Relaxed structures: ZrAuZn4

In ZrAuZn4, every Zn atom was replaced by Cu, Ag or Hg. Each began in the structure of ZrAuZn4, and the atoms and the lattice relaxed within its symmetry.

ZrAuZn4 (P6/mmm), relaxed in OFR2 (VASP):
{"group": "P6/mmm", "cell": {"a": 4.271, "c": 5.957}, "sites": [["Au", "1b", 0, 0, 0.5], ["Zn", "4h", "1/3", "2/3", 0.2554], ["Zr", "1a", 0, 0, 0]]}

ZrAuCu4 (P6/mmm), unstable to distortion according to a learned potential, relaxed in PBEsol (our DFT code):
{"group": "P6/mmm", "cell": {"a": 4.19, "c": 5.61}, "sites": [["Au", "1b", 0, 0, 0.5], ["Cu", "4h", "1/3", "2/3", 0.2659], ["Zr", "1a", 0, 0, 0]]}

ZrAuCu4 (P6/mmm), unstable to distortion according to a learned potential, relaxed in r2SCAN+SOC (our DFT code):
{"group": "P6/mmm", "cell": {"a": 4.197, "c": 5.693}, "sites": [["Au", "1b", 0, 0, 0.5], ["Cu", "4h", "1/3", "2/3", 0.2683], ["Zr", "1a", 0, 0, 0]]}

ZrAuAg4 (P6/mmm), unstable to distortion according to a learned potential, relaxed in PBEsol (our DFT code):
{"group": "P6/mmm", "cell": {"a": 4.714, "c": 5.487}, "sites": [["Ag", "4h", "1/3", "2/3", 0.2514], ["Au", "1b", 0, 0, 0.5], ["Zr", "1a", 0, 0, 0]]}

ZrAuAg4 (P6/mmm), unstable to distortion according to a learned potential, relaxed in r2SCAN+SOC (our DFT code):
{"group": "P6/mmm", "cell": {"a": 4.769, "c": 5.523}, "sites": [["Ag", "4h", "1/3", "2/3", 0.2514], ["Au", "1b", 0, 0, 0.5], ["Zr", "1a", 0, 0, 0]]}

ZrAuHg4 (P6/mmm), unstable to distortion according to a learned potential, relaxed in PBEsol (our DFT code):
{"group": "P6/mmm", "cell": {"a": 4.784, "c": 6.149}, "sites": [["Au", "1b", 0, 0, 0.5], ["Hg", "4h", "1/3", "2/3", 0.2456], ["Zr", "1a", 0, 0, 0]]}

ZrAuHg4 (P6/mmm), unstable to distortion according to a learned potential, relaxed in OFR2 (VASP):
{"group": "P6/mmm", "cell": {"a": 4.811, "c": 6.177}, "sites": [["Au", "1b", 0, 0, 0.5], ["Hg", "4h", "1/3", "2/3", 0.2444], ["Zr", "1a", 0, 0, 0]]}

ZrAuHg4 (P6/mmm), unstable to distortion according to a learned potential, relaxed in r2SCAN+SOC (our DFT code):
{"group": "P6/mmm", "cell": {"a": 4.805, "c": 6.223}, "sites": [["Au", "1b", 0, 0, 0.5], ["Hg", "4h", "1/3", "2/3", 0.2442], ["Zr", "1a", 0, 0, 0]]}

ZrAuHg4 (P6/mmm), unstable to distortion according to a learned potential, relaxed in HSE06 (our DFT code):
{"group": "P6/mmm", "cell": {"a": 4.816, "c": 6.278}, "sites": [["Au", "1b", 0, 0, 0.5], ["Hg", "4h", "1/3", "2/3", 0.2433], ["Zr", "1a", 0, 0, 0]]}

ZrAuAg4 (P6/mmm), held on the lattice of ZrAuZn4, relaxed in r2SCAN (our DFT code):
{"group": "P6/mmm", "cell": {"a": 4.294, "c": 6.002}, "sites": [["Ag", "4h", "1/3", "2/3", 0.2592], ["Au", "1b", 0, 0, 0.5], ["Zr", "1a", 0, 0, 0]]}

ZrAuAg4 (P6/mmm), held on the lattice of ZrAuZn4, relaxed in PBEsol (our DFT code):
{"group": "P6/mmm", "cell": {"a": 4.267, "c": 5.947}, "sites": [["Ag", "4h", "1/3", "2/3", 0.2591], ["Au", "1b", 0, 0, 0.5], ["Zr", "1a", 0, 0, 0]]}

ZrAuAg4 (P6/mmm), held on the lattice of ZrAuZn4, relaxed in r2SCAN+SOC (our DFT code):
{"group": "P6/mmm", "cell": {"a": 4.29, "c": 5.989}, "sites": [["Ag", "4h", "1/3", "2/3", 0.2595], ["Au", "1b", 0, 0, 0.5], ["Zr", "1a", 0, 0, 0]]}
